Trigonal Na3H6PO7 from first principles

This crystal was modelled from Na3H6VO7 (R3) by replacing V by P.

How was it computed?
We optimised the atoms and lattice with plane-wave PBE in VASP, keeping the symmetry. We then ran the hybrid PBE0 (VASP) and r2SCAN (VASP) on the result. For comparison we relaxed it with the machine-learned potential MACE-MPA-0.

Computing times, on virtual CPUs of a shared server
Method | k-points | One run
PBE (VASP) | 4×4×4 | 94 s on 1 CPU
r2SCAN (VASP) | 4×4×4 | 2.9 min on 1 CPU
PBE0 (VASP) | 2×2×2 | 3 min on 1 CPU
MACE-MPA-0 | n/a | 1 s on 1 CPU
One run is the wall time to compute the 17-atom cell from scratch, at fixed geometry with those k-points, plus any analysis of its bands, orbitals and charges, which differs between methods.

The formation energy's elemental references include orthorhombic P.

Where are the atoms?
The crystal is trigonal (R3). Its primitive cell in extended XYZ format, in Å:
17
Lattice="4.2375 2.4465 2.5663 -4.2375 2.4465 2.5663 0 -4.893 2.5663" pbc="T T T"
H 0.538 1.422 5.534
H -1.5 -0.245 5.534
H 0.962 -1.177 5.534
H 1.191 2.522 4.622
H -2.78 -0.229 4.622
H 1.589 -2.293 4.622
O 0 0 1.541
O -0.115 -3.432 1.99
O 3.029 1.616 1.99
O -2.914 1.816 1.99
O 1.021 1.533 4.659
O -1.838 0.118 4.659
O 0.817 -1.651 4.659
Na 1.852 -0.096 3.047
Na -0.843 1.652 3.047
Na -1.01 -1.556 3.047
P 0 0 7.694

Na has 5 O at 2.33 to 2.49 Å; P has 4 O at 1.55 to 1.57 Å.

What is known of its stability?
At 0 K, MACE-MPA-0 finds no imaginary vibration at the zone centre.

What does the calculation predict?
Band gap (eV): PBE gives 4.58, PBE0 gives 7.08, r2SCAN gives 5.21
Formation energy (eV/atom): PBE gives −1.581
Volume per atom (Å³): PBE gives 9.39, MACE-MPA-0 gives 9.58
Bulk modulus (GPa): MACE-MPA-0 gives 43
Harmonic-mean electron mass (m_e): PBE gives 0.480

In PBE the gap is indirect; the valence edge is mainly O p; the conduction edge is mainly O s and Na s.